NiSn3Sb (P42/mnm)

The starting structure is that of AuPb3Bi (P42/mnm), with Au replaced by Ni, Pb replaced by Sn, and Bi replaced by Sb.

Method
VASP relaxed the atoms and the lattice in PBE, with PBE PAW potentials (Ni_pv, Sn_d, Sb), a 520 eV cutoff, Gaussian smearing of 0.1 eV and 3×3×7 k-points along the computed cell's own vectors. The spins are collinear and spin–orbit coupling is left out, so no moment has an orbital part. An atom's moment is the part within a sphere round it, so the atoms' moments needn't add up to the cell's.

Computing times, on virtual CPUs of a shared server
Method | k-points | Work | Runs | Total CPU time
PBE (VASP) | 3×3×7 | 1 cell of 20 atoms, relaxed | 6 | 4.6 h
A total includes any relaxation, mostly from another method's geometry, and further runs for band edges, spin states, other properties or references, whose cells and meshes can differ.

The PBE formation energy is against the pure elements, each relaxed by the same method, and has no fitted corrections. In a test on known compounds, such values lay typically 0.05 eV per atom from measured enthalpies, and over 0.18 in one case of ten. It doesn't show whether the crystal is stable against other compounds.

Structure
The crystal is tetragonal, P42/mnm (No. 136), with a = 10.976 Å, c = 3.924 Å. These and the sites are of the conventional cell, and the computed one has 20 atoms.

Element | Site | Position | Spin moment in PBE (μB)
Ni | 4f | 0.0843, 0.0843, 0 | 0.00
Sn | 4f | 0.4001, 0.4001, 0 | 0.00
Sn | 8i | 0.0091, 0.6752, 0 | 0.00
Sb | 4g | 0.3039, 0.6961, 0 | 0.00

Results
Property | Method and value
Net spin moment of the 20-atom cell | PBE gives 0.00 μB
Formation energy | PBE gives −0.054 eV/atom
Volume | PBE gives 23.64 Å³ per atom

In PBE the state given has no atom with a moment of 0.1 μB or more, and no gap or one of under 0.1 eV. Its spins started with sizes of 1.5 μB on Ni. The crystal was first relaxed from a start with parallel spins, and two other patterns of signs were then tried at that geometry. Both ended with much the same moments as the first. An order that wasn't tried may lie lower. The relaxation kept the symmetry of the atoms and their starting spins. Any distortions of under 0.02 Å were then averaged out.